Relaxed structures: Pb2RuTaO6

In Pb2RuTaO6, every Pb atom was replaced by Sr, Sn or Ba. Each began in the structure of Pb2RuTaO6, and the atoms and the lattice relaxed within its symmetry.

Pb2RuTaO6 (Pmm2), spin-polarized, unstable to distortion according to a learned potential, relaxed in PBEsol (VASP):
{"group": "Pmm2", "cell": {"a": 4.008, "b": 7.963, "c": 4.005}, "sites": [["O", "1a", 0, 0, 0.4772], ["O", "1b", 0, 0.5, 0.4969], ["O", "1c", 0.5, 0, 0.9665], ["O", "1d", 0.5, 0.5, 0.9585], ["O", "2h", 0.5, 0.2465, 0.4685], ["Pb", "2g", 0, 0.2791, 0.9333], ["Ru", "1d", 0.5, 0.5, 0.4584], ["Ta", "1c", 0.5, 0, 0.4585]]}
